Relaxed structures: ZrSn3S4Se4

The amount of As in ZrSn3S4Se4 was varied, by putting it in place of one S atom (next to 3 Sn) in cells of 24 and 12 atoms. In each cell the atoms and the lattice relaxed.

ZrSn3S4Se4 (C2/m), relaxed in PBEsol (our DFT code):
{"group": "C2/m", "cell": {"a": 12.923, "b": 7.418, "c": 7.593, "beta": 125.77}, "sites": [["S", "4i", 0.2433, 0.5, 0.2337], ["S", "4i", 0.2456, 0.5, 0.7594], ["Se", "8j", 0.0071, 0.2392, 0.2567], ["Sn", "2d", 0, 0.5, 0.5], ["Sn", "4e", 0.25, 0.25, 0], ["Zr", "2b", 0, 0.5, 0]]}

ZrSn3S4Se4 (C2/m), relaxed in r2SCAN+D3(BJ)-ATM (our DFT code):
{"group": "C2/m", "cell": {"a": 12.987, "b": 7.461, "c": 7.636, "beta": 125.93}, "sites": [["S", "4i", 0.244, 0.5, 0.2565], ["S", "4i", 0.2445, 0.5, 0.7285], ["Se", "8j", 0.0059, 0.2417, 0.7546], ["Sn", "2d", 0, 0.5, 0.5], ["Sn", "4f", 0.25, 0.25, 0.5], ["Zr", "2b", 0, 0.5, 0]]}

ZrSn3S4Se4 (C2/m), relaxed in rev-vdW-DF2 (CP2K):
{"group": "C2/m", "cell": {"a": 13.014, "b": 7.573, "c": 7.686, "beta": 125.45}, "sites": [["S", "4i", 0.2423, 0.5, 0.2363], ["S", "4i", 0.2476, 0.5, 0.759], ["Se", "8j", 0.0085, 0.2395, 0.2564], ["Sn", "2d", 0, 0.5, 0.5], ["Sn", "4e", 0.25, 0.25, 0], ["Zr", "2b", 0, 0.5, 0]]}

As substituting for S (next to 3 Sn) in ZrSn3S4Se4 (C2/m), 12.5% As, relaxed in r2SCAN (our DFT code):
24
Lattice="0 -7.5205 0 -6.5004 -3.7603 0.0776 -4.189 0 -12.5675" pbc="T T T"
Sn -7.475 -9.392 -12.523
Sn -7.475 -5.649 -12.523
S -8.592 -7.521 -11.106
Se -5.192 -5.668 -10.975
Se -5.192 -1.853 -10.975
As -8.56 -3.76 -10.933
Sn -6.371 -3.76 -9.34
Se -7.505 -9.32 -7.773
Se -7.505 -5.721 -7.773
S -4.373 -3.76 -7.753
S -4.226 -7.521 -7.672
Zr -8.549 -3.76 -6.263
Sn -5.318 -5.642 -6.204
Sn -5.318 -1.878 -6.204
S -6.422 -3.76 -4.792
S -6.314 -7.521 -4.733
Se -3.13 -5.617 -4.649
Se -3.13 -1.904 -4.649
Sn -4.299 -7.521 -3.122
Se -5.468 -9.444 -1.608
Se -5.468 -5.597 -1.608
S -2.306 -7.521 -1.439
S -2.168 -3.76 -1.427
Zr -6.509 -7.521 -0.042

As substituting for S (next to 3 Sn) in ZrSn3S4Se4 (C2/m), 12.5% As, relaxed in PBEsol (our DFT code):
24
Lattice="0 -7.4091 0 -6.3981 -3.7046 0.0706 -4.1351 0 -12.4441" pbc="T T T"
Sn -7.359 -9.262 -12.374
Sn -7.359 -5.556 -12.374
S -8.499 -7.409 -10.956
Se -5.056 -5.607 -10.872
Se -5.056 -1.802 -10.872
As -8.53 -3.705 -10.792
Sn -6.284 -3.705 -9.268
Se -7.43 -9.131 -7.715
Se -7.43 -5.687 -7.715
S -4.29 -3.705 -7.685
S -4.18 -7.409 -7.638
Zr -8.422 -3.705 -6.275
Sn -5.243 -5.552 -6.127
Sn -5.243 -1.857 -6.127
S -6.26 -7.409 -4.667
S -6.364 -3.705 -4.713
Se -3.04 -5.517 -4.604
Se -3.04 -1.893 -4.604
Sn -4.218 -7.409 -3.086
Se -5.405 -9.357 -1.606
Se -5.405 -5.461 -1.606
S -2.233 -7.409 -1.412
S -2.135 -3.705 -1.446
Zr -6.383 -7.409 -0.099

As substituting for S (next to 3 Sn) in ZrSn3S4Se4 (C2/m), 12.5% As, relaxed in r2SCAN+D3(BJ)-ATM (our DFT code):
24
Lattice="0 -7.4637 0 -6.4539 -3.7319 0.0805 -4.1522 0 -12.4735" pbc="T T T"
Sn -7.408 -9.325 -12.422
Sn -7.408 -5.602 -12.422
S -8.518 -7.464 -10.999
Se -5.133 -5.64 -10.883
Se -5.133 -1.824 -10.883
As -8.524 -3.732 -10.841
Sn -6.332 -3.732 -9.272
Se -7.464 -9.233 -7.722
Se -7.464 -5.694 -7.722
S -4.329 -3.732 -7.701
S -4.2 -7.464 -7.635
Sn -5.279 -5.6 -6.157
Zr -8.485 -3.732 -6.214
Sn -5.279 -1.864 -6.157
S -6.281 -7.464 -4.687
S -6.373 -3.732 -4.734
Se -3.093 -5.559 -4.607
Se -3.093 -1.905 -4.607
Sn -4.258 -7.464 -3.097
Se -5.433 -9.39 -1.599
Se -5.433 -5.538 -1.599
S -2.269 -7.464 -1.429
S -2.151 -3.732 -1.439
Zr -6.46 -7.464 -0.043

As substituting for S (next to 3 Sn) in ZrSn3S4Se4 (C2/m), 12.5% As, relaxed in rev-vdW-DF2 (CP2K):
24
Lattice="0 -7.5793 0 -6.4587 -3.7897 0.0554 -4.206 0 -12.6559" pbc="T T T"
Sn -7.469 -9.471 -12.594
Sn -7.469 -5.688 -12.594
S -8.633 -7.579 -11.148
Se -5.119 -5.731 -11.066
Se -5.119 -1.848 -11.066
As -8.65 -3.79 -10.981
Sn -6.354 -3.79 -9.425
Se -7.526 -9.346 -7.844
S -4.217 -7.579 -7.795
Se -7.526 -5.813 -7.844
S -4.315 -3.79 -7.821
Zr -8.545 -3.79 -6.414
Sn -5.311 -5.667 -6.224
Sn -5.311 -1.912 -6.224
S -6.346 -7.579 -4.751
S -6.466 -3.79 -4.798
Se -3.061 -5.644 -4.689
Se -3.061 -1.935 -4.689
Sn -4.254 -7.579 -3.154
Se -5.484 -9.565 -1.647
Se -5.484 -5.594 -1.647
S -2.139 -3.79 -1.492
S -2.231 -7.579 -1.442
Zr -6.449 -7.579 -0.129

As substituting for S (next to 3 Sn) in ZrSn3S4Se4 (C2/m), 25% As, relaxed in r2SCAN (our DFT code):
12
Lattice="0 -7.5767 0 -6.424 -3.7884 0.0569 -2.0904 -3.7884 -6.3611" pbc="T T T"
Sn -5.316 -9.473 -6.308
Sn -5.316 -5.681 -6.308
S -6.397 -11.365 -4.894
Se -3.051 -9.482 -4.749
As -6.413 -7.577 -4.729
Se -3.051 -5.671 -4.749
Sn -4.239 -7.577 -3.115
Se -5.397 -9.532 -1.588
Se -5.397 -5.621 -1.588
S -2.267 -7.577 -1.467
S -2.121 -3.788 -1.422
Zr -6.379 -7.577 -0.059

As substituting for S (next to 3 Sn) in ZrSn3S4Se4 (C2/m), 25% As, relaxed in PBEsol (our DFT code):
12
Lattice="0 -7.4481 0 -6.2958 -3.724 0.0734 -2.0317 -3.724 -6.288" pbc="T T T"
Sn -5.187 -9.3 -6.205
Sn -5.187 -5.596 -6.205
S -6.277 -11.172 -4.775
Se -2.901 -9.346 -4.689
Se -2.901 -5.55 -4.689
As -6.38 -7.448 -4.627
Sn -4.142 -7.448 -3.083
Se -5.329 -9.421 -1.581
Se -5.329 -5.475 -1.581
S -2.186 -7.448 -1.43
S -2.086 -3.724 -1.439
Zr -6.223 -7.448 -0.091

As substituting for S (next to 3 Sn) in ZrSn3S4Se4 (C2/m), 25% As, relaxed in r2SCAN+D3(BJ)-ATM (our DFT code):
12
Lattice="0 -7.4964 0 -6.3816 -3.7482 0.0651 -2.068 -3.7482 -6.3152" pbc="T T T"
Sn -5.272 -9.366 -6.254
Sn -5.272 -5.627 -6.254
S -6.348 -11.245 -4.832
Se -3.007 -9.401 -4.704
As -6.391 -7.496 -4.674
Se -3.007 -5.592 -4.704
Sn -4.203 -7.496 -3.094
Se -5.37 -9.452 -1.581
Se -5.37 -5.541 -1.581
S -2.237 -7.496 -1.453
S -2.109 -3.748 -1.435
Zr -6.335 -7.496 -0.06

As substituting for S (next to 3 Sn) in ZrSn3S4Se4 (C2/m), 25% As, relaxed in rev-vdW-DF2 (CP2K):
12
Lattice="0 -7.6004 0 -6.3945 -3.8002 0.0549 -2.083 -3.8002 -6.402" pbc="T T T"
Sn -5.295 -9.493 -6.326
Sn -5.295 -5.708 -6.326
S -6.422 -11.401 -4.876
Se -2.956 -9.539 -4.785
Se -2.956 -5.662 -4.785
As -6.49 -7.6 -4.713
Sn -4.2 -7.6 -3.148
Se -5.429 -9.608 -1.616
Se -5.429 -5.593 -1.616
S -2.203 -7.6 -1.465
S -2.096 -3.8 -1.483
Zr -6.332 -7.6 -0.119
